Relaxed structures: KNbO3

In KNbO3, one Nb atom in 8 was replaced by Al, Zn or As. All runs used one cell of 40 atoms, in which the atoms and the lattice relaxed.

Al substituting for Nb in KNbO3 (Pm), 1 in 8, spin-polarized, relaxed in PBEsol (doubtful: the cells may differ in a second way, such as a distortion that only some of them made, so their differences needn't come from the stated change):
40
Lattice="0 0.0014 7.987 0 -7.9359 3.9921 7.9291 0.0007 3.9935" pbc="T T T"
O 0.035 -1.98 2.051
Al 1.982 -1.983 2.053
O 1.982 -0.03 2.052
K 0.019 -3.955 4.043
K 3.946 -3.955 4.043
O 1.982 -1.982 4.045
K 0.02 -0.023 4.041
K 3.945 -0.023 4.041
O 1.982 -5.945 4.071
O 5.94 -1.97 4.071
Nb 1.982 -6.064 5.986
Nb 1.982 -1.984 5.982
Nb 6.06 -2.014 5.988
O 3.965 -5.949 6.079
O 1.982 -3.97 6.063
O 5.953 -3.958 6.078
O 3.973 -1.976 6.065
K 0.023 -3.95 7.998
K 3.941 -3.95 7.998
K 0.024 -0.027 8
K 3.941 -0.027 8
O 1.982 -5.955 8.064
O 5.947 -5.937 8.074
O 1.982 -1.981 8.075
O 5.954 -1.97 8.064
Nb 5.947 -5.982 9.951
Nb 1.982 -5.837 9.979
O 1.982 -3.931 10.038
O 3.929 -1.979 10.038
Nb 5.834 -2.013 9.981
O 1.982 -7.922 10.056
O 5.953 -7.923 10.07
O 3.967 -5.938 10.073
O 7.928 -5.948 10.073
O 5.94 -3.957 10.071
O 7.92 -1.975 10.058
O 5.947 -5.937 12.067
Nb 5.946 -5.981 13.944
O 5.941 -7.922 14.064
O 7.927 -5.937 14.066

Zn substituting for Nb in KNbO3 (Pm), 1 in 8, spin-polarized, relaxed in PBEsol:
40
Lattice="0 0.0026 7.9922 0 -8.0472 3.9937 7.9921 0.0013 3.9961" pbc="T T T"
K 0.033 -0.05 0.05
Zn 1.998 -2.01 2.053
K 0.035 -4.003 4.028
K 3.962 -4.003 4.028
K 0.033 -0.049 4.022
K 3.963 -0.049 4.022
O 1.998 -6.027 4.063
O 1.998 -2.009 4.109
O 5.986 -1.982 4.061
Nb 1.998 -6.112 6.014
Nb 6.074 -2.091 6.018
Nb 1.998 -2.011 6.037
O 7.93 -1.991 6.048
O 1.998 -7.957 6.051
O 4.006 -6 6.071
O 1.998 -4.004 6.055
O 5.985 -4.005 6.063
O 4 -1.985 6.063
K 0.033 -4.002 8.038
K 3.963 -4.002 8.038
O 1.998 -2.01 7.993
K 3.963 -0.048 8.042
O 1.998 -6.032 8.057
O 5.995 -6.003 8.068
O 6.002 -1.981 8.057
Nb 5.996 -6.107 9.966
Nb 1.998 -5.951 10.009
O 1.998 -4.099 10.049
Nb 5.914 -2.089 10.014
O 4.058 -1.99 10.044
O 1.998 -8.04 10.05
O 5.991 -8.006 10.057
O 4.008 -6.037 10.066
O 7.982 -5.999 10.067
O 6.003 -4.004 10.06
O 7.988 -1.984 10.059
O 5.994 -6.002 12.064
Nb 5.992 -6.106 13.962
O 5.997 -8.005 14.053
O 7.981 -6.036 14.062

As substituting for Nb in KNbO3 (Pm), 1 in 8, relaxed in PBEsol (doubtful: the cells may differ in a second way, such as a distortion that only some of them made, so their differences needn't come from the stated change):
40
Lattice="0 0.0002 8.1112 0 -7.8674 4.0552 7.8672 0.0001 4.0556" pbc="T T T"
O 0.118 -1.967 2.088
O 1.967 -0.118 2.088
K 0.028 -3.905 4.064
K 3.906 -3.905 4.064
K 0.028 -0.028 4.063
K 3.906 -0.028 4.063
O 1.967 -5.897 4.167
O 1.967 -1.967 4.216
O 5.897 -1.967 4.167
Nb 1.967 -5.939 6.033
Nb 5.94 -1.966 6.034
Nb 1.967 -1.965 6.054
O 0.004 -5.918 6.202
O 3.93 -5.918 6.202
O 1.967 -3.972 6.173
O 5.918 -3.93 6.202
O 3.971 -1.967 6.174
O 5.917 -0.004 6.202
K 0.013 -3.92 8.116
K 3.92 -3.92 8.116
K 0.014 -0.013 8.116
K 3.92 -0.013 8.116
O 1.967 -5.904 8.223
O 5.9 -5.9 8.232
O 1.967 -1.967 8.234
O 5.904 -1.967 8.223
As 1.967 -1.966 9.997
Nb 1.967 -5.86 10.089
Nb 5.9 -5.9 10.088
Nb 5.861 -1.966 10.089
O 1.967 -7.83 10.229
O 1.967 -3.816 10.199
O 3.816 -1.967 10.199
O 7.83 -1.967 10.23
O 0.004 -5.884 10.258
O 3.929 -5.884 10.258
O 5.883 -3.93 10.258
O 5.883 -0.004 10.258
O 5.901 -5.9 12.287
Nb 5.9 -5.9 14.144
